Crystal record: LiHg2TlSe2S2 (C2)

LiHg2TlSe2S2 was built from LiHg2TlS4 (I-42m) by replacing 50% of the S by Se in an ordered pattern.

Structure relaxed by r2SCAN in our DFT code. Also run on that structure: the hybrid HSE06 (VASP). Relaxed separately: PBEsol (our DFT code).

Computing times, on virtual CPUs of a shared AMD EPYC server
Method | k-points | One run
r2SCAN (our DFT code) | 6×6×6 | 2.5 min on 1 CPU
PBEsol (our DFT code) | 6×6×6 | 2.2 min on 1 CPU
MS2 (VASP) | 6×6×6 | not given
HSE06 (VASP) | 3×3×3 | not given
HISS (our DFT code) | 3×3×3 | 1.8 min on 1 CPU
One run is the wall time to compute the 8-atom cell from scratch, at fixed geometry with those k-points, plus any analysis of its bands, orbitals and charges, which differs between methods. Semilocal runs correct the energies, forces and stresses of HISS (our DFT code) for a coarse k-mesh, and a single run's time leaves them out.

Spin-orbit coupling is left out of the properties listed below, though the crystal holds Hg and Tl. The formation energy's elemental references include the S8 molecule.

The crystal is monoclinic (C2). Its primitive cell in POSCAR format:
LiHg2TlSe2S2
1.0
-2.994 2.9876 5.9633
2.978 -2.9876 5.9552
2.994 2.9876 -5.9633
Li Se S Hg Tl
1 2 2 2 1
Direct
0.0301 0 0.0301
0.8787 0.3535 0.9926
0.6392 0.6465 0.5252
0.3625 0.8737 0.9935
0.1198 0.1263 0.4888
0.2378 0.7618 0.5007
0.7388 0.2382 0.4759
0.4932 0.5 0.9932

Property | Method and value
Band gap (eV) | r2SCAN gives 0.54, HSE06 gives 1.05, PBEsol gives 0.20
Formation energy (eV/atom) | r2SCAN gives −0.501, PBEsol gives −0.412
Volume per atom (Å³) | r2SCAN gives 26.58, PBEsol gives 25.96
Bulk modulus (GPa) | PBEsol gives 41
Harmonic-mean electron mass (m_e) | r2SCAN gives 0.092
Harmonic-mean hole mass (m_e) | r2SCAN gives 0.22

In r2SCAN the gap is direct; the valence edge is mainly Se p and S p. The hybrid HISS in our DFT code disagrees on the band gap, giving 1.43 eV. TM in the program VASP has no result, as its relaxation didn't settle in 14 steps.

At 0 K, r2SCAN finds no imaginary vibration at the zone centre.